Relaxed structures: MgCdZn2S4

Biaxial strain was applied to MgCdZn2S4 in the (001) plane. Positive strain is tensile. The atoms and the rest of the lattice relaxed, so that the only stress is the imposed one.

MgCdZn2S4 (I-42m), +0.75% biaxial strain in the (001) plane, relaxed in HSE06 (VASP):
{"group": "I-42m", "cell": {"a": 5.617, "c": 11.175}, "sites": [["Cd", "2b", 0, 0, 0.5], ["Mg", "2a", 0, 0, 0], ["S", "8i", 0.2424, 0.2424, 0.8661], ["Zn", "4d", 0, 0.5, 0.25]]}

MgCdZn2S4 (I-42m), +0.75% biaxial strain in the (001) plane, relaxed in PBEsol (VASP):
{"group": "I-42m", "cell": {"a": 5.555, "c": 11.116}, "sites": [["Cd", "2b", 0, 0, 0.5], ["Mg", "2a", 0, 0, 0], ["S", "8i", 0.2436, 0.2436, 0.8649], ["Zn", "4d", 0, 0.5, 0.25]]}

MgCdZn2S4 (I-42m), +0.75% biaxial strain in the (001) plane, relaxed in r2SCAN (VASP):
{"group": "I-42m", "cell": {"a": 5.591, "c": 11.15}, "sites": [["Cd", "2b", 0, 0, 0.5], ["Mg", "2a", 0, 0, 0], ["S", "8i", 0.2421, 0.2421, 0.8653], ["Zn", "4d", 0, 0.5, 0.25]]}

MgCdZn2S4 (I-42m), +1.5% biaxial strain in the (001) plane, relaxed in HSE06 (VASP):
{"group": "I-42m", "cell": {"a": 5.659, "c": 11.068}, "sites": [["Cd", "2b", 0, 0, 0.5], ["Mg", "2a", 0, 0, 0], ["S", "8i", 0.2425, 0.2425, 0.866], ["Zn", "4d", 0, 0.5, 0.25]]}

MgCdZn2S4 (I-42m), +1.5% biaxial strain in the (001) plane, relaxed in PBEsol (VASP):
{"group": "I-42m", "cell": {"a": 5.597, "c": 11.006}, "sites": [["Cd", "2b", 0, 0, 0.5], ["Mg", "2a", 0, 0, 0], ["S", "8i", 0.2437, 0.2437, 0.8648], ["Zn", "4d", 0, 0.5, 0.25]]}

MgCdZn2S4 (I-42m), +1.5% biaxial strain in the (001) plane, relaxed in r2SCAN (VASP):
{"group": "I-42m", "cell": {"a": 5.632, "c": 11.037}, "sites": [["Cd", "2b", 0, 0, 0.5], ["Mg", "2a", 0, 0, 0], ["S", "8i", 0.2422, 0.2422, 0.8652], ["Zn", "4d", 0, 0.5, 0.25]]}

MgCdZn2S4 (I-42m), +2.25% biaxial strain in the (001) plane, relaxed in HSE06 (VASP):
{"group": "I-42m", "cell": {"a": 5.701, "c": 10.958}, "sites": [["Cd", "2b", 0, 0, 0.5], ["Mg", "2a", 0, 0, 0], ["S", "8i", 0.2426, 0.2426, 0.866], ["Zn", "4d", 0, 0.5, 0.25]]}

MgCdZn2S4 (I-42m), +2.25% biaxial strain in the (001) plane, relaxed in PBEsol (VASP):
{"group": "I-42m", "cell": {"a": 5.638, "c": 10.893}, "sites": [["Cd", "2b", 0, 0, 0.5], ["Mg", "2a", 0, 0, 0], ["S", "8i", 0.2438, 0.2438, 0.8648], ["Zn", "4d", 0, 0.5, 0.25]]}

MgCdZn2S4 (I-42m), +2.25% biaxial strain in the (001) plane, relaxed in r2SCAN (VASP):
{"group": "I-42m", "cell": {"a": 5.674, "c": 10.922}, "sites": [["Cd", "2b", 0, 0, 0.5], ["Mg", "2a", 0, 0, 0], ["S", "8i", 0.2423, 0.2423, 0.8652], ["Zn", "4d", 0, 0.5, 0.25]]}

MgCdZn2S4 (I-42m), +2.25% biaxial strain in the (001) plane, other dimensions held, relaxed in HSE06 (VASP):
{"group": "I-42m", "cell": {"a": 5.701, "c": 11.281}, "sites": [["Cd", "2b", 0, 0, 0.5], ["Mg", "2a", 0, 0, 0], ["S", "8i", 0.2428, 0.2428, 0.8662], ["Zn", "4d", 0, 0.5, 0.25]]}

MgCdZn2S4 (I-42m), +2.25% biaxial strain in the (001) plane, other dimensions held, relaxed in PBEsol (VASP):
{"group": "I-42m", "cell": {"a": 5.638, "c": 11.224}, "sites": [["Cd", "2b", 0, 0, 0.5], ["Mg", "2a", 0, 0, 0], ["S", "8i", 0.244, 0.244, 0.8649], ["Zn", "4d", 0, 0.5, 0.25]]}

MgCdZn2S4 (I-42m), +2.25% biaxial strain in the (001) plane, other dimensions held, relaxed in r2SCAN (VASP):
{"group": "I-42m", "cell": {"a": 5.674, "c": 11.259}, "sites": [["Cd", "2b", 0, 0, 0.5], ["Mg", "2a", 0, 0, 0], ["S", "8i", 0.2425, 0.2425, 0.8653], ["Zn", "4d", 0, 0.5, 0.25]]}
